Ta2Ir5RuC4 (I4/mmm)

Ta2Ir5RuC4 was derived from TaRu3Si2 (P4/mmm) by replacing 83.3% of the Ru by Ir in an ordered pattern, then replacing Si by C.

We optimised the atoms and lattice with plane-wave r2SCAN in our DFT code, keeping the symmetry. For comparison we relaxed it with the hybrid HSE06 (our DFT code), the machine-learned potential MACE-MPA-0 and the hybrid HISS (our DFT code).

Computing times, on virtual CPUs of a shared AMD EPYC server
Method | k-points | One run
r2SCAN (our DFT code) | 8×8×8 | 70 s on 1 CPU
r2SCAN (VASP) | 8×8×8 | not given
TM (VASP) | 8×8×8 | not given
HSE06 (our DFT code) | 8×8×8 | 48 s on 12 CPUs
HISS (our DFT code) | 8×8×8 | 71 s on 12 CPUs
MACE-MPA-0 | n/a | under 1 s on 1 CPU
One run is the wall time to compute the 12-atom cell from scratch, at fixed geometry with those k-points, plus any analysis of its bands, orbitals and charges, which differs between methods.

A machine-learned potential finds that this structure, once disturbed, distorts and gains at least 422 meV per atom. The formation energy's elemental references include diamond-cubic C. HSE06 tends to make a metal's bands too wide and its moments too large, so a GGA is often nearer to measurement. HISS tends to make a metal's bands too wide and its moments too large, so a GGA is often nearer to measurement. HISS is a doubly range-separated hybrid on PBE, with exact exchange only at middle range. The density of states is a broadened average over interpolated bands, and can be 20% or more from the value at the Fermi level itself.

The crystal is tetragonal (I4/mmm). Its primitive cell in POSCAR format:
Ta2Ir5RuC4
1.0
-2.717 2.717 0
-2.717 -2.717 0
2.717 0 9.5434
C Ir Ru Ta
4 5 1 2
Direct
0.177 0.177 0.354
0.677 0.677 0.354
0.323 0.323 0.646
0.823 0.823 0.646
0.25 0.75 0.5
0.1099 0.6099 0.2198
0.6108 0.1108 0.2217
0.3901 0.8901 0.7802
0.8892 0.3892 0.7783
0.75 0.25 0.5
0 0 0
0.5 0.5 0

Property | r2SCAN | HSE06 | MACE-MPA-0 | HISS
Formation energy (eV/atom) | 0.748 | 0.758 | 0.640 | n/a
Volume per atom (Å³) | 11.74 | 11.56 | 11.93 | 11.42
Density of states within 0.4 eV of E_F (states/eV per atom) | 0.38 | 0.29 | n/a | 0.27

It has no band gap in r2SCAN. It has none in HSE06 or HISS either.

At 0 K, PBEsol in our DFT code finds it unstable, with imaginary vibration at the zone centre (down to 357i cm⁻¹). In r2SCAN it is unstable against its elements.